Relaxed structures: Au6Ag5Cu

Films of Au6Ag5Cu with (001) faces were cut to different thicknesses. Each has the bulk's composition, and bare surfaces. Indices refer to the conventional cell of the ordered crystal (Immm). On the tetragonal axes of the simpler crystal in which Cu and Ag aren't told apart, (001) is of the type {110}. The in-plane lattice was held at the bulk's, and all atoms relaxed.

Au6Ag5Cu (Immm), relaxed in r2SCAN+rVV10:
{"group": "Immm", "cell": {"a": 4.038, "b": 8.113, "c": 12.172}, "sites": [["Ag", "2d", 0, 0.5, 0], ["Ag", "4i", 0, 0, 0.3363], ["Ag", "4j", 0, 0.5, 0.3321], ["Au", "4h", 0, 0.2625, 0.5], ["Au", "8l", 0, 0.2444, 0.1643], ["Cu", "2a", 0, 0, 0]]}

The (001) surface of Au6Ag5Cu (Immm), 6.1 Å film, relaxed in r2SCAN:
12
Lattice="8.1445 0 0 0 4.0711 0 0 0 17.0348" pbc="T T F"
Ag 4.072 0 6.444
Ag 0 0 6.479
Au 2.106 2.036 6.577
Au 6.039 2.036 6.577
Au 2.133 0 8.517
Au 6.011 0 8.517
Ag 0 2.036 8.517
Cu 4.072 2.036 8.517
Au 2.106 2.036 10.458
Au 6.039 2.036 10.458
Ag 0 0 10.556
Ag 4.072 0 10.59

The (001) surface of Au6Ag5Cu (Immm), 6.1 Å film, relaxed in PBEsol:
12
Lattice="8.1124 0 0 0 4.0023 0 0 0 17.0348" pbc="T T F"
Ag 0 0 6.499
Ag 4.056 0 6.491
Au 2.089 2.001 6.592
Au 6.023 2.001 6.592
Au 2.105 0 8.517
Au 6.007 0 8.517
Ag 0 2.001 8.517
Cu 4.056 2.001 8.517
Au 2.089 2.001 10.443
Au 6.023 2.001 10.443
Ag 0 0 10.536
Ag 4.056 0 10.544

The (001) surface of Au6Ag5Cu (Immm), 12.1 Å film, relaxed in r2SCAN:
24
Lattice="8.1445 0 0 0 4.0711 0 0 0 23.0886" pbc="T T F"
Ag 0 0 6.432
Ag 4.072 0 6.393
Au 2.113 2.036 6.554
Au 6.031 2.036 6.554
Au 2.134 0 8.483
Au 6.01 0 8.483
Ag 0 2.036 8.468
Cu 4.072 2.036 8.503
Ag 0 0 10.479
Ag 4.072 0 10.527
Au 2.078 2.036 10.501
Au 6.067 2.036 10.501
Au 1.994 0 12.587
Au 6.15 0 12.587
Ag 0 2.036 12.561
Ag 4.072 2.036 12.609
Cu 0 0 14.586
Ag 4.072 0 14.621
Au 1.938 2.036 14.606
Au 6.206 2.036 14.606
Au 1.959 0 16.534
Au 6.186 0 16.534
Ag 0 2.036 16.696
Ag 4.072 2.036 16.656

The (001) surface of Au6Ag5Cu (Immm), 12.1 Å film, relaxed in PBEsol:
24
Lattice="8.1124 0 0 0 4.0023 0 0 0 23.0886" pbc="T T F"
Ag 0 0 6.492
Ag 4.056 0 6.482
Au 2.091 2.001 6.602
Au 6.021 2.001 6.602
Au 2.108 0 8.518
Au 6.004 0 8.518
Ag 0 2.001 8.507
Cu 4.056 2.001 8.53
Ag 0 0 10.5
Ag 4.056 0 10.521
Au 2.064 2.001 10.522
Au 6.049 2.001 10.522
Au 1.993 0 12.567
Au 6.12 0 12.567
Ag 0 2.001 12.567
Ag 4.056 2.001 12.588
Cu 0 0 14.558
Ag 4.056 0 14.582
Au 1.948 2.001 14.571
Au 6.164 2.001 14.571
Au 1.965 0 16.487
Au 6.148 0 16.487
Ag 0 2.001 16.606
Ag 4.056 2.001 16.596

The (001) surface of Au6Ag5Cu (Immm), 18.2 Å film, relaxed in r2SCAN:
36
Lattice="8.1445 0 0 0 4.0711 0 0 0 29.1424" pbc="T T F"
Ag 0 0 6.385
Ag 4.072 0 6.352
Au 2.11 2.036 6.512
Au 6.034 2.036 6.512
Au 2.135 0 8.441
Au 6.009 0 8.441
Ag 0 2.036 8.42
Cu 4.072 2.036 8.444
Ag 0 0 10.436
Ag 4.072 0 10.491
Au 2.083 2.036 10.458
Au 6.062 2.036 10.458
Ag 0 2.036 12.507
Au 1.989 0 12.556
Au 6.156 0 12.556
Ag 4.072 2.036 12.565
Cu 0 0 14.571
Ag 4.072 0 14.571
Au 1.928 2.036 14.571
Au 6.217 2.036 14.571
Au 1.989 0 16.586
Au 6.156 0 16.586
Ag 0 2.036 16.636
Ag 4.072 2.036 16.577
Ag 0 0 18.706
Ag 4.072 0 18.652
Au 2.083 2.036 18.684
Au 6.062 2.036 18.684
Au 2.135 0 20.701
Au 6.009 0 20.701
Ag 0 2.036 20.723
Cu 4.072 2.036 20.698
Au 2.11 2.036 22.63
Au 6.034 2.036 22.63
Ag 0 0 22.757
Ag 4.072 0 22.79

The (001) surface of Au6Ag5Cu (Immm), 18.2 Å film, relaxed in PBEsol:
36
Lattice="8.1124 0 0 0 4.0023 0 0 0 29.1424" pbc="T T F"
Ag 0 0 6.474
Ag 4.056 0 6.467
Au 2.09 2.001 6.588
Au 6.022 2.001 6.588
Au 2.11 0 8.507
Au 6.003 0 8.507
Ag 0 2.001 8.489
Cu 4.056 2.001 8.506
Ag 0 0 10.489
Ag 4.056 0 10.515
Au 2.066 2.001 10.509
Au 6.047 2.001 10.509
Ag 0 2.001 12.548
Au 1.989 0 12.572
Au 6.123 0 12.572
Ag 4.056 2.001 12.578
Cu 0 0 14.571
Ag 4.056 0 14.571
Au 1.938 2.001 14.571
Au 6.175 2.001 14.571
Au 1.989 0 16.571
Au 6.123 0 16.571
Ag 0 2.001 16.594
Ag 4.056 2.001 16.564
Ag 4.056 0 18.627
Au 2.066 2.001 18.634
Au 6.047 2.001 18.634
Ag 0 0 18.653
Au 2.11 0 20.635
Au 6.003 0 20.635
Cu 4.056 2.001 20.636
Ag 0 2.001 20.653
Au 2.09 2.001 22.555
Au 6.022 2.001 22.555
Ag 0 0 22.669
Ag 4.056 0 22.676

The (001) surface of Au6Ag5Cu (Immm), 18.2 Å film, relaxed in r2SCAN+rVV10:
36
Lattice="8.1043 0 0 0 4.0414 0 0 0 29.1424" pbc="T T F"
Ag 0 0 6.422
Ag 4.052 0 6.392
Au 2.094 2.021 6.546
Au 6.01 2.021 6.546
Au 2.123 0 8.475
Au 5.981 0 8.475
Ag 0 2.021 8.455
Cu 4.052 2.021 8.477
Ag 0 0 10.46
Ag 4.052 0 10.512
Au 2.07 2.021 10.483
Au 6.034 2.021 10.483
Ag 0 2.021 12.522
Au 1.98 0 12.566
Au 6.124 0 12.566
Ag 4.052 2.021 12.577
Cu 0 0 14.571
Ag 4.052 0 14.571
Au 1.922 2.021 14.571
Au 6.182 2.021 14.571
Au 1.98 0 16.576
Au 6.124 0 16.576
Ag 0 2.021 16.621
Ag 4.052 2.021 16.566
Ag 4.052 0 18.63
Ag 0 0 18.682
Au 2.07 2.021 18.659
Au 6.034 2.021 18.659
Au 2.123 0 20.668
Au 5.981 0 20.668
Ag 0 2.021 20.687
Cu 4.052 2.021 20.666
Au 2.094 2.021 22.596
Au 6.01 2.021 22.596
Ag 0 0 22.72
Ag 4.052 0 22.75
